Relaxed structures: Hf2TiSnS8

A uniaxial stress strained a sheet of Hf2TiSnS8 in its plane, at right angles to a shortest lattice vector. Positive strain is tensile. The atoms and the rest of the lattice relaxed, so that the only stress is the imposed one.

A sheet of Hf2TiSnS8, +0.5% uniaxial strain in its plane, at right angles to a shortest lattice vector, relaxed in PBEsol (VASP):
12
Lattice="0 3.548 0 -12.4427 0 0 0 0 16.0424" pbc="T T F"
S -8.396 0 6.477
S -11.426 1.774 6.506
S -5.119 1.774 6.588
S -2.08 0 6.665
Ti -9.411 1.774 7.763
Hf -12.388 0 8.026
Sn -6.257 0 7.999
Hf -3.062 1.774 8.177
S -10.226 0 9.261
S -7.438 1.774 9.345
S -0.926 1.774 9.521
S -4.148 0 9.577

A sheet of Hf2TiSnS8, +1% uniaxial strain in its plane, at right angles to a shortest lattice vector, relaxed in PBEsol (VASP):
12
Lattice="0 3.545 0 -12.5046 0 0 0 0 16.0424" pbc="T T F"
S -8.438 0 6.482
S -11.482 1.772 6.509
S -5.143 1.772 6.592
S -2.086 0 6.666
Ti -9.461 1.772 7.762
Hf -12.449 0 8.026
Sn -6.287 0 8.001
Hf -3.074 1.772 8.175
S -10.282 0 9.259
S -7.476 1.772 9.342
S -0.934 1.772 9.518
S -4.167 0 9.572

A sheet of Hf2TiSnS8, +1.5% uniaxial strain in its plane, at right angles to a shortest lattice vector, relaxed in PBEsol (VASP):
12
Lattice="0 3.5421 0 -12.5665 0 0 0 0 16.0424" pbc="T T F"
S -8.48 0 6.488
S -11.537 1.771 6.511
S -5.168 1.771 6.596
S -2.092 0 6.667
Ti -9.511 1.771 7.762
Hf -12.511 0 8.026
Sn -6.317 0 8.002
Hf -3.087 1.771 8.174
S -10.338 0 9.257
S -7.514 1.771 9.338
S -0.941 1.771 9.515
S -4.187 0 9.566

A sheet of Hf2TiSnS8, +1.5% uniaxial strain in its plane, at right angles to a shortest lattice vector, other dimensions held, relaxed in PBEsol (VASP):
12
Lattice="0 3.5513 0 -12.5665 0 0 0 0 16.0424" pbc="T T F"
S -8.482 0 6.491
S -11.538 1.776 6.514
S -5.169 1.776 6.597
S -2.092 0 6.669
Ti -9.511 1.776 7.763
Hf -12.511 0 8.027
Sn -6.317 0 8.002
Hf -3.087 1.776 8.172
S -10.337 0 9.256
S -7.513 1.776 9.337
S -0.941 1.776 9.513
S -4.185 0 9.563
